Relaxed structures: GeSi3

In GeSi3, every Ge atom was replaced by C or Sn. Each began in the structure of GeSi3, and the atoms and the lattice relaxed within its symmetry.

SnSi3 (P-4m2), held on the lattice of GeSi3, relaxed in PBE (GPAW):
{"group": "P-4m2", "cell": {"a": 3.92, "c": 5.537}, "sites": [["Si", "1d", 0, 0, 0.5], ["Si", "2g", 0, 0.5, 0.7232], ["Sn", "1b", 0.5, 0.5, 0]]}
